Relaxed structures: MgV2O6

Films of MgV2O6 with (110) faces were cut to different thicknesses. Each has the bulk's composition, and bare surfaces. The in-plane lattice was held at the bulk's, and all atoms relaxed.

MgV2O6 (C2/m), relaxed in LDA:
{"group": "C2/m", "cell": {"a": 9.139, "b": 3.449, "c": 6.548, "beta": 114.1}, "sites": [["Mg", "2c", 0, 0, 0.5], ["O", "4i", 0.0262, 0, 0.2109], ["O", "4i", 0.155, 0.5, 0.6114], ["O", "4i", 0.1902, 0.5, 0.061], ["V", "4i", 0.1849, 0, 0.1458]]}

MgV2O6 (C2/m), relaxed in r2SCAN:
{"group": "C2/m", "cell": {"a": 9.326, "b": 3.439, "c": 6.784, "beta": 111.54}, "sites": [["Mg", "2c", 0, 0, 0.5], ["O", "4i", 0.0418, 0, 0.2268], ["O", "4i", 0.1511, 0.5, 0.6146], ["O", "4i", 0.1916, 0.5, 0.0637], ["V", "4i", 0.1953, 0, 0.1597]]}

The (110) surface of MgV2O6 (C2/m), 6.4 Å film, relaxed in LDA:
18
Lattice="4.884 -0.0002 0 -2.3825 6.0517 0 0 0 18.3858" pbc="T T F"
O 1.161 0.09 6.531
O 1.687 2.706 6.773
V 2.367 1.309 7.248
O 4.063 1.677 7.405
O 1.092 5.241 7.364
Mg 0.103 3.474 7.825
V 2.573 5.834 7.855
O -1.538 4.485 8.58
O 1.705 1.097 8.79
O 4.41 0.413 9.596
O 0.387 3.077 9.806
V 1.16 1.728 10.531
Mg -1.254 4.088 10.561
O 2.641 2.32 11.021
O -0.33 5.884 10.981
V 3.748 0.201 11.138
O 2.046 4.855 11.613
O 0.071 1.42 11.855

The (110) surface of MgV2O6 (C2/m), 6.4 Å film, relaxed in r2SCAN:
18
Lattice="4.9687 -0.0818 0 -2.5251 6.4111 0 0 0 18.3858" pbc="T T F"
O 1.185 0.105 6.599
O 1.534 2.838 6.764
V 2.259 1.462 7.241
O 3.934 1.744 7.236
O 1.123 5.332 7.363
Mg -0.046 3.608 7.77
V 2.536 5.949 7.915
O -1.595 4.701 8.591
O 1.739 1.204 8.87
O 4.458 0.283 9.516
O 0.297 3.279 9.795
V 1.135 1.949 10.471
Mg -1.252 4.372 10.616
O 2.549 2.566 11.023
V 3.938 0.025 11.145
O -0.263 6.154 11.15
O 2.137 5.06 11.622
O 0.042 1.464 11.787

The (110) surface of MgV2O6 (C2/m), 9.6 Å film, relaxed in LDA:
27
Lattice="4.884 -0.0002 0 -2.3825 6.0517 0 0 0 21.5727" pbc="T T F"
O 1.182 0.045 6.543
O 1.693 2.705 6.703
V 2.404 1.316 7.165
O 4.072 1.728 7.396
O 1.13 5.289 7.456
Mg 0.118 3.534 7.795
V -2.239 5.843 7.933
O -1.516 4.488 8.648
O 1.706 1.096 8.698
O 4.558 0.504 9.706
O 0.47 3.177 9.789
V 1.205 1.787 10.371
O 2.762 2.259 10.764
Mg -1.184 4.032 10.786
O -0.247 5.805 10.809
V 3.693 0.226 11.202
O 2.046 4.887 11.784
O 0.34 1.509 11.867
O 3.192 0.916 12.875
O -0.852 3.577 12.925
V -0.129 2.222 13.639
Mg 2.398 4.531 13.778
O 1.385 2.775 14.116
O 0.826 0.284 14.176
V 2.494 0.697 14.408
O 0.823 5.36 14.87
O 3.716 1.968 15.03

The (110) surface of MgV2O6 (C2/m), 9.6 Å film, relaxed in r2SCAN:
27
Lattice="4.9687 -0.0818 0 -2.5251 6.4111 0 0 0 21.5727" pbc="T T F"
O 1.166 0.113 6.575
O 1.459 2.928 6.667
V 2.224 1.552 7.102
O 3.87 1.918 7.196
O 1.139 5.501 7.56
Mg -0.039 3.764 7.751
V -2.344 6.128 8.027
O 1.665 1.218 8.709
O -1.593 4.755 8.657
O 4.624 0.461 9.708
O 0.35 3.349 9.773
V 1.137 1.976 10.324
O 2.663 2.447 10.75
Mg -1.272 4.265 10.786
O -0.239 6.002 10.823
V 3.812 0.061 11.249
O 2.075 5.099 11.8
O 0.325 1.576 11.864
O 3.285 0.82 12.864
O -0.952 3.776 12.916
V -0.2 2.402 13.546
Mg 2.463 4.685 13.822
O 1.285 2.947 14.012
O 1.08 0.119 14.377
V 2.726 0.485 14.471
O 0.965 5.52 14.906
O 3.784 1.924 14.998

The (110) surface of MgV2O6 (C2/m), 12.7 Å film, relaxed in LDA:
36
Lattice="4.884 -0.0002 0 -2.3825 6.0517 0 0 0 24.7597" pbc="T T F"
O 1.192 0.045 6.556
O 1.7 2.704 6.704
V 2.417 1.316 7.155
O 4.083 1.73 7.383
O 1.146 5.288 7.458
Mg 0.12 3.541 7.779
V -2.235 5.846 7.955
O 1.74 1.091 8.702
O -1.5 4.489 8.654
O 4.571 0.493 9.717
O 0.499 3.198 9.756
V 1.262 1.82 10.33
O 2.783 2.327 10.773
Mg -1.162 4.101 10.764
O -0.214 5.858 10.866
V 3.747 0.233 11.261
O 0.356 1.531 11.808
O 2.069 4.892 11.831
O -0.771 3.676 12.929
O 3.324 0.985 12.952
V -0.066 2.284 13.498
O 1.512 2.71 13.894
O 0.897 0.189 13.987
Mg 2.46 4.467 13.996
V 2.419 0.697 14.43
O 3.994 2.023 15.043
O 0.799 5.369 15.003
O 1.94 1.425 16.058
O 2.798 4.078 16.106
V 3.533 2.722 16.805
Mg 1.178 5.027 16.981
O 0.152 3.28 17.302
O 4.482 0.786 17.376
V 1.263 1.2 17.605
O -0.402 5.864 18.055
O 2.488 2.471 18.203

The (110) surface of MgV2O6 (C2/m), 12.7 Å film, relaxed in r2SCAN:
36
Lattice="4.9687 -0.0818 0 -2.5251 6.4111 0 0 0 24.7597" pbc="T T F"
O 1.132 0.155 6.588
O 1.425 2.967 6.665
V 2.196 1.592 7.088
O 3.841 1.957 7.17
O 1.113 5.532 7.558
Mg -0.078 3.807 7.738
V -2.384 6.168 8.047
O 1.672 1.257 8.712
O -1.613 4.801 8.672
O 4.597 0.483 9.714
O 0.341 3.409 9.744
V 1.16 2.048 10.282
O 2.652 2.559 10.76
Mg -1.268 4.375 10.788
O -0.254 6.122 10.912
V 3.828 0.129 11.309
O 0.314 1.626 11.797
O 2.043 5.145 11.839
O -0.866 3.853 12.921
O 3.389 0.962 12.963
V -0.126 2.459 13.451
O 1.431 2.877 13.848
O 1.05 0.028 14
Mg 2.446 4.623 13.972
V 2.542 0.539 14.478
O 4.074 2.022 15.046
O 0.836 5.589 15.016
O 2.03 1.331 16.047
O 2.791 4.197 16.088
V 3.561 2.83 16.713
Mg 1.256 5.192 17.022
O 0.065 3.467 17.202
O -0.139 0.63 17.59
V 1.506 0.996 17.672
O -0.248 6.031 18.095
O 2.57 2.432 18.171
